Relaxed structures: TiO2

A uniaxial stress strained TiO2 along [001]. Positive strain is tensile. The atoms and the rest of the lattice relaxed, so that the only stress is the imposed one.

TiO2 (Pbcn), -1% uniaxial strain along [001], relaxed in LDA (VASP):
{"group": "Pbcn", "cell": {"a": 4.525, "b": 5.457, "c": 4.805}, "sites": [["O", "8d", 0.2285, 0.3836, 0.5819], ["Ti", "4c", 0, 0.3251, 0.25]]}

TiO2 (Pbcn), -0.5% uniaxial strain along [001], relaxed in LDA (VASP):
{"group": "Pbcn", "cell": {"a": 4.515, "b": 5.451, "c": 4.83}, "sites": [["O", "8d", 0.2283, 0.383, 0.5817], ["Ti", "4c", 0, 0.3262, 0.25]]}

TiO2 (Pbcn), +0.5% uniaxial strain along [001], relaxed in LDA (VASP):
{"group": "Pbcn", "cell": {"a": 4.495, "b": 5.44, "c": 4.878}, "sites": [["O", "8d", 0.2281, 0.3818, 0.5815], ["Ti", "4c", 0, 0.3284, 0.25]]}

TiO2 (Pbcn), +1% uniaxial strain along [001], relaxed in LDA (VASP):
{"group": "Pbcn", "cell": {"a": 4.485, "b": 5.434, "c": 4.902}, "sites": [["O", "8d", 0.2279, 0.3812, 0.5814], ["Ti", "4c", 0, 0.3294, 0.25]]}

TiO2 (Pbcn), +1% uniaxial strain along [001], other dimensions held, relaxed in LDA (VASP):
{"group": "Pbcn", "cell": {"a": 4.505, "b": 5.445, "c": 4.902}, "sites": [["O", "8d", 0.2274, 0.3807, 0.5816], ["Ti", "4c", 0, 0.3289, 0.25]]}
